Relaxed structures: GdAgSi

In GdAgSi, one Gd atom in 9 was replaced by Y or Hf. All runs used one cell of 27 atoms, in which the atoms and the lattice relaxed.

GdAgSi (P-62m), spin-polarized, relaxed in HSEsol:
{"group": "P-62m", "cell": {"a": 7.03, "c": 4.194}, "sites": [["Ag", "3f", 0, 0.7519, 0], ["Gd", "3g", 0, 0.4183, 0.5], ["Si", "1b", 0, 0, 0.5], ["Si", "2c", "1/3", "2/3", 0]]}

GdAgSi (P-62m), spin-polarized, relaxed in HSE06:
{"group": "P-62m", "cell": {"a": 7.116, "c": 4.227}, "sites": [["Ag", "3g", 0, 0.2488, 0.5], ["Gd", "3f", 0, 0.5828, 0], ["Si", "1a", 0, 0, 0], ["Si", "2d", "1/3", "2/3", 0.5]]}

Y substituting for Gd in GdAgSi (P-62m), 1 in 9, spin-polarized, relaxed in PBEsol:
27
Lattice="3.4919 -6.0473 -4.1823 -6.9838 0 -4.1824 3.4919 6.0473 -4.1823" pbc="T T T"
Ag 0.869 -1.5 -10.461
Ag -1.732 0 -10.455
Ag 0.869 1.5 -10.461
Gd -1.462 -2.532 -8.364
Si -0.001 0 -8.365
Gd 2.925 0 -8.366
Si 6.98 0 -8.365
Gd -1.462 2.532 -8.364
Si 0.001 -4.037 -6.277
Si -3.491 -2.012 -6.27
Si 3.493 -2.017 -6.273
Ag 0.865 -1.501 -6.275
Ag -1.737 0 -6.261
Ag 0.865 1.501 -6.275
Si -3.491 2.012 -6.27
Si 3.493 2.017 -6.273
Si 0.001 4.037 -6.277
Gd 2.027 -3.512 -4.182
Gd -1.462 -2.533 -4.183
Y -4.067 0 -4.183
Si 0.006 0 -4.181
Gd 2.927 0 -4.182
Gd -1.462 2.533 -4.183
Gd 2.027 3.512 -4.182
Ag 0.869 -1.497 -2.084
Ag -1.737 0 -2.104
Ag 0.869 1.497 -2.084

Y substituting for Gd in GdAgSi (P-62m), 1 in 9, spin-polarized, relaxed in r2SCAN:
27
Lattice="3.543 -6.1366 -4.2177 -7.0861 0 -4.2178 3.543 6.1366 -4.2177" pbc="T T T"
Ag 0.885 -1.526 -10.549
Ag -1.762 0 -10.544
Ag 0.885 1.526 -10.549
Gd -1.478 -2.559 -8.434
Si -0.002 0 -8.436
Gd 2.955 0 -8.435
Gd -1.478 2.559 -8.434
Si 0.001 -4.098 -6.332
Si -3.543 -2.04 -6.321
Si 3.545 -2.047 -6.327
Ag 0.88 -1.528 -6.328
Ag -1.77 0 -6.315
Ag 0.88 1.528 -6.328
Si -3.543 2.04 -6.321
Si 3.545 2.047 -6.327
Si 0.001 4.098 -6.332
Gd 2.064 -3.576 -4.218
Gd -1.477 -2.56 -4.219
Y -4.138 0 -4.218
Si 0.004 0 -4.217
Gd 2.957 0 -4.219
Gd -1.477 2.56 -4.219
Gd 2.064 3.576 -4.218
Ag 0.885 -1.524 -2.103
Ag -1.769 0 -2.122
Ag 0.885 1.524 -2.103
Si 0.001 0 0

Y substituting for Gd in GdAgSi (P-62m), 1 in 9, spin-polarized, relaxed in HSEsol:
27
Lattice="3.5132 -6.083 -4.1883 -7.0264 0 -4.1883 3.5132 6.083 -4.1883" pbc="T T T"
Ag 0.874 -1.506 -10.474
Ag -1.74 0 -10.469
Ag 0.874 1.506 -10.474
Gd -1.47 -2.546 -8.374
Si -0.002 0 -8.37
Gd 2.939 0 -8.375
Gd -1.47 2.546 -8.374
Si 0 -4.064 -6.288
Si -3.514 -2.022 -6.277
Si 3.515 -2.029 -6.283
Ag 0.871 -1.513 -6.284
Ag -1.751 0 -6.272
Ag 0.871 1.513 -6.284
Si -3.514 2.022 -6.277
Si 3.515 2.029 -6.283
Si 0 4.064 -6.288
Gd 2.042 -3.538 -4.188
Gd -1.47 -2.544 -4.19
Y -4.093 0 -4.188
Si 0.004 0 -4.192
Gd 2.94 0 -4.19
Gd -1.47 2.544 -4.19
Gd 2.042 3.538 -4.188
Ag 0.875 -1.505 -2.09
Ag -1.747 0 -2.107
Ag 0.875 1.505 -2.09
Si 0.003 0 -0.003

Y substituting for Gd in GdAgSi (P-62m), 1 in 9, spin-polarized, relaxed in HSE06:
27
Lattice="3.5563 -6.157 -4.2199 -7.1126 0 -4.2199 3.5563 6.157 -4.2199" pbc="T T T"
Ag 0.888 -1.531 -10.554
Ag 0.888 1.531 -10.554
Ag -1.768 0 -10.55
Gd -1.484 -2.57 -8.438
Si -0.003 0 -8.441
Gd 2.965 0 -8.439
Gd -1.484 2.57 -8.438
Si 0 -4.113 -6.336
Si 3.558 -2.054 -6.33
Si -3.557 -2.046 -6.324
Ag 0.883 -1.533 -6.332
Ag -1.777 0 -6.318
Ag 0.883 1.533 -6.332
Si -3.557 2.046 -6.324
Si 3.558 2.054 -6.33
Si 0 4.113 -6.336
Gd 2.071 -3.588 -4.22
Gd -1.484 -2.567 -4.221
Si -7.108 0 -4.22
Y -4.151 0 -4.22
Si 0.005 0 -4.219
Gd 2.968 0 -4.221
Gd -1.484 2.567 -4.221
Gd 2.071 3.588 -4.22
Ag 0.889 -1.528 -2.105
Ag -1.775 0 -2.123
Ag 0.889 1.528 -2.105

Hf substituting for Gd in GdAgSi (P-62m), 1 in 9, spin-polarized, relaxed in PBEsol:
27
Lattice="3.4735 -5.9853 -4.1702 -6.9506 0 -4.1733 3.4735 5.9853 -4.1702" pbc="T T T"
Ag 0.848 -1.492 -10.418
Ag -1.705 0 -10.436
Ag 0.848 1.492 -10.418
Gd -1.474 -2.531 -8.327
Si -0.035 0 -8.322
Gd 2.885 0 -8.339
Gd -1.474 2.531 -8.327
Si -0.02 -4.068 -6.301
Si 3.476 -2.006 -6.262
Ag 0.846 -1.512 -6.265
Ag 0.846 1.512 -6.265
Si 3.476 2.006 -6.262
Si -0.02 4.068 -6.301
Si -3.501 -1.93 -6.21
Ag -1.742 0 -6.2
Si -3.501 1.93 -6.21
Gd 2.011 -3.485 -4.177
Gd -1.46 -2.497 -4.182
Si -6.808 0 -4.169
Hf -4.053 0 -4.165
Si 0.045 0 -4.188
Gd 2.934 0 -4.182
Gd -1.46 2.497 -4.182
Gd 2.011 3.485 -4.177
Ag 0.87 -1.473 -2.082
Ag -1.71 0 -2.146
Ag 0.87 1.473 -2.082

Hf substituting for Gd in GdAgSi (P-62m), 1 in 9, spin-polarized, relaxed in r2SCAN:
27
Lattice="3.5219 -6.0676 -4.2076 -7.0485 0 -4.2116 3.5219 6.0676 -4.2076" pbc="T T T"
Ag 0.859 -1.516 -10.507
Ag -1.73 0 -10.527
Ag 0.859 1.516 -10.507
Gd -1.494 -2.56 -8.4
Si -0.043 0 -8.393
Gd 2.911 0 -8.41
Gd -1.494 2.56 -8.4
Si -0.021 -4.135 -6.365
Si -0.021 4.135 -6.365
Si 3.527 -2.036 -6.321
Si -3.553 -1.949 -6.258
Ag 0.859 -1.54 -6.323
Ag -1.776 0 -6.254
Ag 0.859 1.54 -6.323
Si -3.553 1.949 -6.258
Si 3.527 2.036 -6.321
Gd 2.045 -3.542 -4.217
Gd -1.476 -2.521 -4.221
Si -6.88 0 -4.204
Hf -4.124 0 -4.203
Si 0.047 0 -4.23
Gd 2.964 0 -4.225
Gd -1.476 2.521 -4.221
Gd 2.045 3.542 -4.217
Ag -1.736 0 -2.173
Ag 0.885 -1.495 -2.102
Ag 0.885 1.495 -2.102

Hf substituting for Gd in GdAgSi (P-62m), 1 in 9, spin-polarized, relaxed in HSEsol:
27
Lattice="3.4923 -6.0171 -4.1772 -6.9885 0 -4.1804 3.4923 6.0171 -4.1772" pbc="T T T"
Ag -1.711 0 -10.453
Ag 0.852 -1.498 -10.431
Ag 0.852 1.498 -10.431
Gd 2.896 0 -8.351
Gd -1.483 -2.545 -8.341
Si -0.039 0 -8.334
Gd -1.483 2.545 -8.341
Si -0.019 -4.094 -6.314
Si 3.497 -2.017 -6.274
Ag 0.849 -1.52 -6.277
Ag 0.849 1.52 -6.277
Si 3.497 2.017 -6.274
Si -0.019 4.094 -6.314
Si -3.52 -1.937 -6.217
Ag -1.753 0 -6.211
Si -3.52 1.937 -6.217
Gd 2.024 -3.503 -4.185
Gd -1.468 -2.507 -4.189
Si -6.834 0 -4.174
Hf -4.079 0 -4.172
Si 0.041 0 -4.197
Gd 2.946 0 -4.192
Gd -1.468 2.507 -4.189
Gd 2.024 3.503 -4.185
Ag -1.716 0 -2.15
Ag 0.875 -1.478 -2.087
Ag 0.875 1.478 -2.087

Hf substituting for Gd in GdAgSi (P-62m), 1 in 9, spin-polarized, relaxed in HSE06:
27
Lattice="3.534 -6.0879 -4.2119 -7.0724 0 -4.2156 3.534 6.0879 -4.2119" pbc="T T T"
Ag 0.863 -1.519 -10.515
Ag -1.734 0 -10.539
Ag 0.863 1.519 -10.515
Gd -1.499 -2.57 -8.411
Si -0.043 0 -8.403
Gd 2.923 0 -8.42
Gd -1.499 2.57 -8.411
Si -0.021 -4.145 -6.369
Si -0.021 4.145 -6.369
Si -3.564 -1.957 -6.266
Si 3.539 -2.042 -6.327
Ag 0.861 -1.542 -6.33
Ag -1.78 0 -6.262
Ag 0.861 1.542 -6.33
Si -3.564 1.957 -6.266
Si 3.539 2.042 -6.327
Gd 2.051 -3.549 -4.221
Gd -1.483 -2.529 -4.224
Si -6.906 0 -4.207
Hf -4.137 0 -4.207
Si 0.043 0 -4.234
Gd 2.975 0 -4.228
Gd -1.483 2.529 -4.224
Gd 2.051 3.549 -4.221
Ag -1.739 0 -2.17
Ag 0.888 -1.498 -2.105
Ag 0.888 1.498 -2.105
